Relaxed structures: Pd2TeSe3

Biaxial strain was applied to Pd2TeSe3 in the (010) plane. Positive strain is tensile. The atoms and the rest of the lattice relaxed, so that the only stress is the imposed one.

Pd2TeSe3 (P21), +0.8% biaxial strain in the (010) plane, relaxed in PBEsol:
{"group": "P2_1", "cell": {"a": 6.307, "b": 6.193, "c": 6.318, "beta": 90.95}, "sites": [["Pd", "2a", 0.0085, 0.9949, 0.7444], ["Pd", "2a", 0.4995, 0.5034, 0.7387], ["Se", "2a", 0.1136, 0.1173, 0.1366], ["Se", "2a", 0.1138, 0.3816, 0.6353], ["Se", "2a", 0.3803, 0.882, 0.6276], ["Te", "2a", 0.3716, 0.6209, 0.1243]]}

Pd2TeSe3 (P21), +1.6% biaxial strain in the (010) plane, relaxed in PBEsol:
{"group": "P2_1", "cell": {"a": 6.357, "b": 6.147, "c": 6.368, "beta": 90.95}, "sites": [["Pd", "2a", 0.0079, 0.9952, 0.7442], ["Pd", "2a", 0.4999, 0.0036, 0.261], ["Se", "2a", 0.1108, 0.1155, 0.1386], ["Se", "2a", 0.1122, 0.383, 0.6365], ["Se", "2a", 0.3809, 0.8835, 0.6279], ["Te", "2a", 0.3726, 0.6191, 0.1249]]}

Pd2TeSe3 (P21), +2.4% biaxial strain in the (010) plane, relaxed in PBEsol:
{"group": "P2_1", "cell": {"a": 6.407, "b": 6.1, "c": 6.418, "beta": 90.95}, "sites": [["Pd", "2a", 0.0073, 0.9954, 0.7441], ["Pd", "2a", 0.4998, 0.0039, 0.2605], ["Se", "2a", 0.1092, 0.1151, 0.1397], ["Se", "2a", 0.1115, 0.3836, 0.637], ["Se", "2a", 0.3809, 0.8845, 0.6275], ["Te", "2a", 0.3733, 0.6175, 0.1253]]}

Pd2TeSe3 (P21), +2.4% biaxial strain in the (010) plane, other dimensions held, relaxed in PBEsol:
{"group": "P2_1", "cell": {"a": 6.407, "b": 6.249, "c": 6.418, "beta": 90.95}, "sites": [["Pd", "2a", 0.0068, 0.9955, 0.745], ["Pd", "2a", 0.5, 0.5034, 0.7403], ["Se", "2a", 0.1083, 0.1146, 0.1411], ["Se", "2a", 0.1103, 0.3842, 0.6381], ["Se", "2a", 0.3818, 0.8835, 0.6294], ["Te", "2a", 0.3752, 0.6188, 0.1274]]}
